Relaxed structures: Mn3Ge

In Mn3Ge, one Mn atom in 24 was replaced by Cd or Sn. All runs used one cell of 32 atoms, in which the atoms and the lattice relaxed.

Cd substituting for Mn in Mn3Ge (Pm-3m), 1 in 24, spin-polarized, relaxed in r2SCAN:
{"group": "P4/mmm", "cell": {"a": 7.642, "c": 7.526}, "sites": [["Cd", "1a", 0, 0, 0], ["Ge", "4j", 0.2628, 0.2628, 0], ["Ge", "4k", 0.2521, 0.2521, 0.5], ["Mn", "1b", 0, 0, 0.5], ["Mn", "1c", 0.5, 0.5, 0], ["Mn", "1d", 0.5, 0.5, 0.5], ["Mn", "2e", 0, 0.5, 0.5], ["Mn", "2f", 0, 0.5, 0], ["Mn", "8s", 0, 0.2548, 0.2539], ["Mn", "8t", 0.2517, 0.5, 0.2513]]}

Cd substituting for Mn in Mn3Ge (Pm-3m), 1 in 24, spin-polarized, relaxed in PBEsol:
{"group": "P4/mmm", "cell": {"a": 7.34, "c": 7.102}, "sites": [["Cd", "1a", 0, 0, 0], ["Ge", "4j", 0.2609, 0.2609, 0], ["Ge", "4k", 0.2503, 0.2503, 0.5], ["Mn", "1b", 0, 0, 0.5], ["Mn", "1c", 0.5, 0.5, 0], ["Mn", "1d", 0.5, 0.5, 0.5], ["Mn", "2e", 0, 0.5, 0.5], ["Mn", "2f", 0, 0.5, 0], ["Mn", "8s", 0, 0.2582, 0.2558], ["Mn", "8t", 0.2515, 0.5, 0.254]]}

Cd substituting for Mn in Mn3Ge (Pm-3m), 1 in 24, spin-polarized, relaxed in r2SCAN+rVV10:
{"group": "P4/mmm", "cell": {"a": 7.602, "c": 7.479}, "sites": [["Cd", "1a", 0, 0, 0], ["Ge", "4j", 0.2628, 0.2628, 0], ["Ge", "4k", 0.2525, 0.2525, 0.5], ["Mn", "1b", 0, 0, 0.5], ["Mn", "1c", 0.5, 0.5, 0], ["Mn", "1d", 0.5, 0.5, 0.5], ["Mn", "2e", 0, 0.5, 0.5], ["Mn", "2f", 0, 0.5, 0], ["Mn", "8s", 0, 0.2551, 0.2534], ["Mn", "8t", 0.2522, 0.5, 0.2514]]}

Sn substituting for Mn in Mn3Ge (Pm-3m), 1 in 24, spin-polarized, relaxed in r2SCAN:
{"group": "P4/mmm", "cell": {"a": 7.69, "c": 7.562}, "sites": [["Ge", "4j", 0.266, 0.266, 0], ["Ge", "4k", 0.2513, 0.2513, 0.5], ["Mn", "1b", 0, 0, 0.5], ["Mn", "1c", 0.5, 0.5, 0], ["Mn", "1d", 0.5, 0.5, 0.5], ["Mn", "2e", 0, 0.5, 0.5], ["Mn", "2f", 0, 0.5, 0], ["Mn", "8s", 0, 0.2528, 0.2527], ["Mn", "8t", 0.2513, 0.5, 0.2519], ["Sn", "1a", 0, 0, 0]]}

Sn substituting for Mn in Mn3Ge (Pm-3m), 1 in 24, spin-polarized, relaxed in PBEsol:
{"group": "P4/mmm", "cell": {"a": 7.383, "c": 7.073}, "sites": [["Ge", "4j", 0.2659, 0.2659, 0], ["Ge", "4k", 0.2481, 0.2481, 0.5], ["Mn", "1b", 0, 0, 0.5], ["Mn", "1c", 0.5, 0.5, 0], ["Mn", "1d", 0.5, 0.5, 0.5], ["Mn", "2e", 0, 0.5, 0.5], ["Mn", "2f", 0, 0.5, 0], ["Mn", "8s", 0, 0.2572, 0.2531], ["Mn", "8t", 0.2507, 0.5, 0.2571], ["Sn", "1a", 0, 0, 0]]}

Sn substituting for Mn in Mn3Ge (Pm-3m), 1 in 24, spin-polarized, relaxed in r2SCAN+rVV10:
{"group": "P4/mmm", "cell": {"a": 7.591, "c": 7.475}, "sites": [["Ge", "4j", 0.2666, 0.2666, 0], ["Ge", "4k", 0.2517, 0.2517, 0.5], ["Mn", "1b", 0, 0, 0.5], ["Mn", "1c", 0.5, 0.5, 0], ["Mn", "1d", 0.5, 0.5, 0.5], ["Mn", "2e", 0, 0.5, 0.5], ["Mn", "2f", 0, 0.5, 0], ["Mn", "8s", 0, 0.2536, 0.2514], ["Mn", "8t", 0.2516, 0.5, 0.2521], ["Sn", "1a", 0, 0, 0]]}
